Relaxed structures: Ir3CoCu2Al6

In Ir3CoCu2Al6, one Cu atom in 8 (14-fold site) was replaced by Pd or Au. All runs used one cell of 48 atoms, in which the atoms and the lattice relaxed.

Ir3CoCu2Al6 (Pmm2), spin-polarized, relaxed in PBEsol:
{"group": "Pmm2", "cell": {"a": 2.929, "b": 4.201, "c": 12.624}, "sites": [["Al", "1a", 0, 0, 0.3351], ["Al", "1a", 0, 0, 0.6684], ["Al", "1a", 0, 0, 0.9982], ["Al", "1b", 0, 0.5, 0.1659], ["Al", "1b", 0, 0.5, 0.5097], ["Al", "1b", 0, 0.5, 0.8232], ["Co", "1d", 0.5, 0.5, 0.6671], ["Cu", "1c", 0.5, 0, 0.8319], ["Cu", "1d", 0.5, 0.5, 0.3378], ["Ir", "1c", 0.5, 0, 0.1688], ["Ir", "1c", 0.5, 0, 0.5004], ["Ir", "1d", 0.5, 0.5, 0.9935]]}

Pd substituting for Cu (14-fold site) in Ir3CoCu2Al6 (Pmm2), 1 in 8, spin-polarized, relaxed in PBEsol:
{"group": "Fmm2", "cell": {"a": 8.422, "b": 11.704, "c": 25.294}, "sites": [["Al", "8c", 0, 0.1248, 0.4636], ["Al", "8c", 0, 0.1248, 0.9632], ["Al", "8c", 0, 0.1253, 0.119], ["Al", "8c", 0, 0.1254, 0.7918], ["Al", "8c", 0, 0.1254, 0.6202], ["Al", "8c", 0, 0.1258, 0.2933], ["Al", "16e", 0.2459, 0.1264, 0.7074], ["Al", "16e", 0.25, 0.1249, 0.5407], ["Al", "16e", 0.25, 0.125, 0.876], ["Co", "4a", 0, 0, 0.0408], ["Co", "4a", 0, 0, 0.5421], ["Co", "8c", 0, 0.2496, 0.5412], ["Cu", "4a", 0, 0, 0.7059], ["Cu", "8b", 0.25, 0.25, 0.4591], ["Cu", "8c", 0, 0.2489, 0.2058], ["Cu", "8d", 0.2495, 0, 0.959], ["Ir", "4a", 0, 0, 0.3788], ["Ir", "4a", 0, 0, 0.8775], ["Ir", "8b", 0.25, 0.25, 0.1245], ["Ir", "8b", 0.25, 0.25, 0.291], ["Ir", "8c", 0, 0.2497, 0.8786], ["Ir", "8d", 0.2492, 0, 0.6246], ["Ir", "8d", 0.2495, 0, 0.7908], ["Pd", "4a", 0, 0, 0.2071]]}

Au substituting for Cu (14-fold site) in Ir3CoCu2Al6 (Pmm2), 1 in 8, spin-polarized, relaxed in PBEsol:
{"group": "Fmm2", "cell": {"a": 8.437, "b": 11.707, "c": 25.373}, "sites": [["Al", "8c", 0, 0.1246, 0.4635], ["Al", "8c", 0, 0.1249, 0.9633], ["Al", "8c", 0, 0.1254, 0.7919], ["Al", "8c", 0, 0.1254, 0.6201], ["Al", "8c", 0, 0.1268, 0.1172], ["Al", "8c", 0, 0.1272, 0.2948], ["Al", "16e", 0.2401, 0.1279, 0.7076], ["Al", "16e", 0.2496, 0.1249, 0.5406], ["Al", "16e", 0.2498, 0.1249, 0.8762], ["Au", "4a", 0, 0, 0.2065], ["Co", "4a", 0, 0, 0.0405], ["Co", "4a", 0, 0, 0.5417], ["Co", "8c", 0, 0.2486, 0.5407], ["Cu", "4a", 0, 0, 0.7058], ["Cu", "8b", 0.25, 0.25, 0.4591], ["Cu", "8c", 0, 0.247, 0.2054], ["Cu", "8d", 0.2495, 0, 0.9591], ["Ir", "4a", 0, 0, 0.3791], ["Ir", "4a", 0, 0, 0.8781], ["Ir", "8b", 0.25, 0.25, 0.1243], ["Ir", "8b", 0.25, 0.25, 0.2914], ["Ir", "8c", 0, 0.2493, 0.8791], ["Ir", "8d", 0.249, 0, 0.6243], ["Ir", "8d", 0.2495, 0, 0.7912]]}
